Relaxed structures: PdPtS2

In PdPtS2, every Pd atom was replaced by Ni or Cu. Each began in the structure of PdPtS2, and the atoms and the lattice relaxed within its symmetry.

NiPtS2 (P-3m1), held on the lattice of PdPtS2, relaxed in PBEsol (GPAW):
{"group": "P-3m1", "cell": {"a": 3.621, "c": 5.671}, "sites": [["Ni", "1b", 0, 0, 0.5], ["Pt", "1a", 0, 0, 0], ["S", "2d", "1/3", "2/3", 0.2597]]}
